Crystal record: TaTiSi (P3212)

TaTiSi was modelled from TaGeSi (P3212) by replacing Ge by Ti.

The geometry is from r2SCAN (VASP, 520 eV cutoff) under symmetry constraints. Values from PBE (GPAW) and the machine-learned potential PET-OMat-S follow a separate relaxation.

Computing times, on virtual CPUs of a shared server
Method | k-points | One run
r2SCAN (VASP) | 7×7×5 | not given
r2SCAN (GPAW) | 7×7×5 | 3.3 min on 8 CPUs
PBE (GPAW) | 7×7×5 | 2.4 min on 2 CPUs
PET-OMat-S | n/a | under 1 s on 1 CPU
One run is the wall time to compute the 9-atom cell from scratch, at fixed geometry with those k-points, plus any analysis of its bands, orbitals and charges, which differs between methods.

The density of states is a broadened average over interpolated bands, and can be 20% or more from the value at the Fermi level itself.

data_TaTiSi
_symmetry_space_group_name_H-M 'P3212'
_symmetry_Int_Tables_number 153
_cell_length_a 4.86
_cell_length_b 4.86
_cell_length_c 6.993
_cell_angle_alpha 90
_cell_angle_beta 90
_cell_angle_gamma 120
loop_
_atom_site_label
_atom_site_fract_x
_atom_site_fract_y
_atom_site_fract_z
Si1 0.0058 0.5029 0.5
Ti1 0.1701 0.8299 0.1667
Ta1 0.3461 0.173 0.5

Formation energy (eV/atom): r2SCAN gives −0.407, PBE gives −0.397, PET-OMat-S gives −0.408
Volume per atom (Å³): r2SCAN gives 15.89, PBE gives 16.06, PET-OMat-S gives 16.04
Bulk modulus (GPa): PET-OMat-S gives 165
Density of states at E_F (states/eV per atom): r2SCAN gives 0.79, PBE gives 0.87

It has no band gap in r2SCAN, and the states at the Fermi level are mainly Ti d and Ta d.

At 0 K, PET-OMat-S finds no imaginary vibration in a supercell of 72 atoms.